Computed properties of HfTiGe2 (P21/m)

HfTiGe2 was modelled from HfTiSi2 (P21/m; itself made from TiSi by substitution) by replacing Si by Ge.

We optimised the atoms and lattice with plane-wave PBEsol in VASP, keeping the symmetry. For comparison we relaxed it with the machine-learned potential SevenNet-l3i5 and PBEsol+D3(BJ) (our DFT code).

Computing times, on virtual CPUs of a shared Intel Xeon (Granite Rapids) server
Method | k-points | One run
PBEsol (VASP) | 8×11×6 | not given
PBEsol+D3(BJ) (our DFT code) | 8×11×6 | 2.3 min on 1 CPU
r2SCAN+SOC (our DFT code) | 8×11×6 | 9.8 min on 6 CPUs
SevenNet-l3i5 | n/a | under 1 s on 1 CPU
One run is the wall time to compute the 8-atom cell from scratch, at fixed geometry with those k-points, plus any analysis of its bands, orbitals and charges, which differs between methods.

The density of states is a broadened average over interpolated bands, and can be 20% or more from the value at the Fermi level itself.

The crystal is monoclinic (P21/m). Its primitive cell in extended XYZ format, in Å:
8
Lattice="5.2023 0 -0.0197 0 3.8028 0 -0.026 0 6.7799" pbc="T T T"
Ge 4.314 2.852 3.647
Ge 0.862 0.951 3.113
Ge 1.79 0.951 6.394
Ge 3.387 2.852 0.366
Ti 1.881 2.852 4.594
Ti 3.295 0.951 2.166
Hf 4.481 0.951 5.553
Hf 0.695 2.852 1.208

At 0 K, SevenNet-l3i5 finds no imaginary vibration in a supercell of 64 atoms.

Property | PBEsol | SevenNet-l3i5 | PBEsol+D3(BJ)
Formation energy (eV/atom) | −0.690 | −0.631 | −0.771
Volume per atom (Å³) | 16.77 | 17.40 | 16.19
Bulk modulus (GPa) | n/a | 129 | n/a
Density of states at E_F (states/eV per atom) | 0.19 | n/a | 0.18

It has no band gap in PBEsol, and the states at the Fermi level are mainly Ti d and Hf d.